Zr2V3Zn (R-3m)

This crystal was built from ZrMo2 (Fd-3m) by replacing Mo by V, then replacing 25% of the V by Zn in an ordered pattern.

We optimised the atoms and lattice with plane-wave PBE in VASP, keeping the symmetry. For comparison we relaxed it with the machine-learned potential PET-OMat-S.

Computing times, on virtual CPUs of a shared server
Method | k-points | One run
PBE (VASP) | 9×9×9 | 2.3 min on 2 CPUs
PET-OMat-S | n/a | under 1 s on 1 CPU
One run is the wall time to compute the 6-atom cell from scratch, at fixed geometry with those k-points, plus any analysis of its bands, orbitals and charges, which differs between methods.

The density of states is a broadened average over interpolated bands, and can be 20% or more from the value at the Fermi level itself.

data_Zr2V3Zn
_symmetry_space_group_name_H-M 'R-3m'
_symmetry_Int_Tables_number 166
_cell_length_a 5.092
_cell_length_b 5.092
_cell_length_c 13.397
_cell_angle_alpha 90
_cell_angle_beta 90
_cell_angle_gamma 120
loop_
_atom_site_label
_atom_site_fract_x
_atom_site_fract_y
_atom_site_fract_z
Zr1 0 0 0.1259
Zn1 0 0 0.5
V1 0 0.5 0

Formation energy (eV/atom): PBE gives −0.027, PET-OMat-S gives −0.028
Volume per atom (Å³): PBE gives 16.71, PET-OMat-S gives 16.66
Bulk modulus (GPa): PET-OMat-S gives 116
Density of states within 0.4 eV of E_F (states/eV per atom): PBE gives 1.46

It has no band gap in PBE, and the states at the Fermi level are mainly V d and Zr d.

At 0 K, PET-OMat-S finds no imaginary vibration in a supercell of 48 atoms. Its PBE energy of mixing from ZrV2 and ZrZn2 in the Fd-3m structure is +12 meV/atom.